Relaxed structures: LaCuO3

In LaCuO3, one Cu atom in 8 was replaced by Mo or Pb. All runs used one cell of 40 atoms, in which the atoms and the lattice relaxed.

Mo substituting for Cu in LaCuO3 (R-3c), 1 in 8, relaxed in r2SCAN:
{"group": "R-3", "cell": {"a": 11.134, "c": 13.29}, "sites": [["Cu", "3b", 0, 0, 0.5], ["Cu", "9d", 0, 0.5, 0.5], ["Cu", "9e", 0, 0.5, 0], ["La", "6c", 0, 0, 0.2512], ["La", "18f", 0.0184, 0.5015, 0.2517], ["Mo", "3a", 0, 0, 0], ["O", "18f", 0.0023, 0.7802, 0.2424], ["O", "18f", 0.0161, 0.7314, 0.7402], ["O", "18f", 0.0218, 0.8729, 0.9173], ["O", "18f", 0.0726, 0.1682, 0.4174]]}

Mo substituting for Cu in LaCuO3 (R-3c), 1 in 8, relaxed in PBEsol:
{"group": "R-3", "cell": {"a": 11.07, "c": 13.178}, "sites": [["Cu", "3b", 0, 0, 0.5], ["Cu", "9d", 0, 0.5, 0.5], ["Cu", "9e", 0, 0.5, 0], ["La", "6c", 0, 0, 0.2518], ["La", "18f", 0.0187, 0.5018, 0.2515], ["Mo", "3a", 0, 0, 0], ["O", "18f", 0.0034, 0.7818, 0.2428], ["O", "18f", 0.0153, 0.7303, 0.7391], ["O", "18f", 0.0232, 0.8728, 0.9166], ["O", "18f", 0.0717, 0.1677, 0.4177]]}

Mo substituting for Cu in LaCuO3 (R-3c), 1 in 8, relaxed in r2SCAN+SOC:
{"group": "R-3", "cell": {"a": 11.134, "c": 13.29}, "sites": [["Cu", "3b", 0, 0, 0.5], ["Cu", "9d", 0, 0.5, 0.5], ["Cu", "9e", 0, 0.5, 0], ["La", "6c", 0, 0, 0.2512], ["La", "18f", 0.0183, 0.5014, 0.2516], ["Mo", "3a", 0, 0, 0], ["O", "18f", 0.0025, 0.7804, 0.2423], ["O", "18f", 0.0162, 0.7314, 0.7401], ["O", "18f", 0.0218, 0.8729, 0.9173], ["O", "18f", 0.0725, 0.1681, 0.4174]]}

Mo substituting for Cu in LaCuO3 (R-3c), 1 in 8, relaxed in HSE06 (doubtful: the cells may differ in a second way, such as a distortion that only some of them made, so their differences needn't come from the stated change):
{"group": "R-3", "cell": {"a": 11.229, "c": 13.226}, "sites": [["Cu", "3b", 0, 0, 0.5], ["Cu", "9d", 0, 0.5, 0.5], ["Cu", "9e", 0, 0.5, 0], ["La", "6c", 0, 0, 0.2467], ["La", "18f", 0.0207, 0.5001, 0.2537], ["Mo", "3a", 0, 0, 0], ["O", "18f", 0.0045, 0.2204, 0.7569], ["O", "18f", 0.0059, 0.8677, 0.9161], ["O", "18f", 0.0295, 0.7334, 0.7405], ["O", "18f", 0.0761, 0.175, 0.4162]]}

Pb substituting for Cu in LaCuO3 (R-3c), 1 in 8, relaxed in r2SCAN:
{"group": "R-3", "cell": {"a": 11.132, "c": 13.364}, "sites": [["Cu", "3b", 0, 0, 0.5], ["Cu", "9d", 0, 0.5, 0.5], ["Cu", "9e", 0, 0.5, 0], ["La", "6c", 0, 0, 0.2536], ["La", "18f", 0.0159, 0.5035, 0.2505], ["O", "18f", 0.0094, 0.784, 0.2433], ["O", "18f", 0.0095, 0.7275, 0.7381], ["O", "18f", 0.0419, 0.8678, 0.9107], ["O", "18f", 0.0706, 0.1665, 0.4173], ["Pb", "3a", 0, 0, 0]]}

Pb substituting for Cu in LaCuO3 (R-3c), 1 in 8, relaxed in PBEsol:
{"group": "R-3", "cell": {"a": 11.09, "c": 13.254}, "sites": [["Cu", "3b", 0, 0, 0.5], ["Cu", "9d", 0, 0.5, 0.5], ["Cu", "9e", 0, 0.5, 0], ["La", "6c", 0, 0, 0.2534], ["La", "18f", 0.017, 0.503, 0.251], ["O", "18f", 0.0095, 0.7854, 0.2431], ["O", "18f", 0.0106, 0.7273, 0.737], ["O", "18f", 0.0396, 0.865, 0.91], ["O", "18f", 0.0703, 0.1665, 0.4174], ["Pb", "3a", 0, 0, 0]]}

Pb substituting for Cu in LaCuO3 (R-3c), 1 in 8, relaxed in r2SCAN+SOC:
{"group": "R-3", "cell": {"a": 11.132, "c": 13.362}, "sites": [["Cu", "3b", 0, 0, 0.5], ["Cu", "9d", 0, 0.5, 0.5], ["Cu", "9e", 0, 0.5, 0], ["La", "6c", 0, 0, 0.2535], ["La", "18f", 0.0159, 0.5034, 0.2506], ["O", "18f", 0.0096, 0.7842, 0.2435], ["O", "18f", 0.0096, 0.7275, 0.7382], ["O", "18f", 0.0418, 0.8677, 0.9107], ["O", "18f", 0.0703, 0.1664, 0.4174], ["Pb", "3a", 0, 0, 0]]}

Pb substituting for Cu in LaCuO3 (R-3c), 1 in 8, relaxed in HSE06 (doubtful: the cells may differ in a second way, such as a distortion that only some of them made, so their differences needn't come from the stated change):
{"group": "R-3", "cell": {"a": 11.229, "c": 13.318}, "sites": [["Cu", "3b", 0, 0, 0.5], ["Cu", "9d", 0, 0.5, 0.5], ["Cu", "9e", 0, 0.5, 0], ["La", "6c", 0, 0, 0.2542], ["La", "18f", 0.0148, 0.4988, 0.249], ["O", "18f", 0.024, 0.7959, 0.2497], ["O", "18f", 0.0297, 0.6277, 0.406], ["O", "18f", 0.0324, 0.8665, 0.9036], ["O", "18f", 0.0726, 0.1744, 0.4183], ["Pb", "3a", 0, 0, 0]]}
